Cubic HfCo3B from first principles

This crystal was derived from HfRh3B (Pm-3m) by replacing Rh by Co.

We optimised the atoms and lattice with plane-wave r2SCAN in our DFT code, keeping the symmetry. For comparison we relaxed it with the hybrid HSE06 (our DFT code) and PBEsol (our DFT code).

Computing times, on virtual CPUs of a shared AMD EPYC server
Method | k-points | One run
r2SCAN (our DFT code) | 9×9×9 | 25 s on 1 CPU
r2SCAN (GPAW) | 9×9×9 | not given
PBEsol (our DFT code) | 9×9×9 | 11 s on 1 CPU
MS2 (VASP) | 9×9×9 | not given
mBEEF (VASP) | 9×9×9 | not given
N12-SX (VASP) | 8×8×8 | not given
HSE06 (our DFT code) | 9×9×9 | 34 s on 6 CPUs
RPA@r2SCAN (VASP) | n/a | not given
PBEsol+DMFT (w2dynamics) | 18×18×18 | not given
One run is the wall time to compute the 5-atom cell from scratch, at fixed geometry with those k-points, plus any analysis of its bands, orbitals and charges, which differs between methods. N12-SX (VASP) takes its exact exchange from every second k-point along each axis. The RPA's time for a cell covers about twenty starts of its program, on the primitive cell and several k-meshes, which count as one run. DMFT's k-points and times are for primitive cells, which can have fewer atoms, and one run covers its bands and all the iterations of its loop.

The properties listed below are for a state with no moment on Co. HSE06 tends to make a metal's bands too wide and its moments too large, so a GGA is often nearer to measurement. The density of states is a broadened average over interpolated bands, and can be 20% or more from the value at the Fermi level itself.

The crystal is cubic (Pm-3m). Its primitive cell in JSON:
{"lattice_angstrom": [[3.8215, 0.0, 0.0], [0.0, 3.8215, 0.0], [0.0, 0.0, 3.8215]], "species": ["B", "Co", "Co", "Co", "Hf"], "fractional": [[0.5, 0.5, 0.5], [0.0, 0.5, 0.5], [0.5, 0.0, 0.5], [0.5, 0.5, 0.0], [0.0, 0.0, 0.0]]}

At 0 K, r2SCAN finds no imaginary vibration at the zone centre. The RPA's numerical error is about 5 meV per atom in a crystal with a clear gap and 15 in one without, or at times three times that, so it doesn't resolve smaller differences. Its formation energies count from magnetic elements whose own energies can be 0.1 to 0.2 eV per atom off. In RPA@r2SCAN (VASP), at the r2SCAN geometry, this crystal's formation energy from the elements is −0.310 eV/atom.

Property | Method and value
Formation energy (eV/atom) | r2SCAN gives −0.311, HSE06 gives −0.110, PBEsol gives −0.482
Volume per atom (Å³) | r2SCAN gives 11.16, HSE06 gives 11.01, PBEsol gives 11.07
Bulk modulus (GPa) | HSE06 gives 245, PBEsol gives 238
Density of states at E_F (states/eV per atom) | r2SCAN gives 0.33, HSE06 gives 0.09, PBEsol gives 0.30
Shear modulus (GPa) | HSE06 gives 123, PBEsol gives 115
Debye temperature from elasticity (K) | HSE06 gives 498, PBEsol gives 482

It has no band gap in r2SCAN, and the states at the Fermi level are mainly Co d. It has none in N12-SX or HSE06 either. Dynamical mean-field theory (PBEsol+DMFT in w2dynamics; U = 7.3 eV and J = 0.88 eV on Co d) describes the paramagnet at 600 K. Such results depend on U and J. The paramagnet is a Fermi liquid. It has a mass enhancement of 1.4 and no large unscreened d moment.